Relaxed structures: KCl

In KCl, a fraction x of the K atoms was replaced by Rb. Every composition used one cell of 8 atoms with 4 of these sites, and the atoms and the lattice relaxed.

KCl (Fm-3m), relaxed in MS2 (VASP):
{"group": "Fm-3m", "cell": {"a": 6.307}, "sites": [["Cl", "4b", 0, 0, 0.5], ["K", "4a", 0, 0, 0]]}

RbK3Cl4 (Pm-3m), relaxed in PBEsol (VASP):
{"group": "Pm-3m", "cell": {"a": 6.334}, "sites": [["Cl", "1b", 0.5, 0.5, 0.5], ["Cl", "3d", 0, 0, 0.5], ["K", "3c", 0, 0.5, 0.5], ["Rb", "1a", 0, 0, 0]]}

RbK3Cl4 (Pm-3m), relaxed in PBE (SIESTA):
{"group": "Pm-3m", "cell": {"a": 6.483}, "sites": [["Cl", "1b", 0.5, 0.5, 0.5], ["Cl", "3d", 0, 0, 0.5], ["K", "3c", 0, 0.5, 0.5], ["Rb", "1a", 0, 0, 0]]}

RbKCl2 (P4/mmm), relaxed in PBEsol (VASP):
{"group": "P4/mmm", "cell": {"a": 4.533, "c": 6.41}, "sites": [["Cl", "1b", 0, 0, 0.5], ["Cl", "1c", 0.5, 0.5, 0], ["K", "1d", 0.5, 0.5, 0.5], ["Rb", "1a", 0, 0, 0]]}

RbKCl2 (P4/mmm), relaxed in MS2 (VASP):
{"group": "P4/mmm", "cell": {"a": 4.583, "c": 6.481}, "sites": [["Cl", "1b", 0, 0, 0.5], ["Cl", "1c", 0.5, 0.5, 0], ["K", "1d", 0.5, 0.5, 0.5], ["Rb", "1a", 0, 0, 0]]}

Rb3KCl4 (Pm-3m), relaxed in PBE (SIESTA):
{"group": "Pm-3m", "cell": {"a": 6.64}, "sites": [["Cl", "1a", 0, 0, 0], ["Cl", "3c", 0, 0.5, 0.5], ["K", "1b", 0.5, 0.5, 0.5], ["Rb", "3d", 0, 0, 0.5]]}
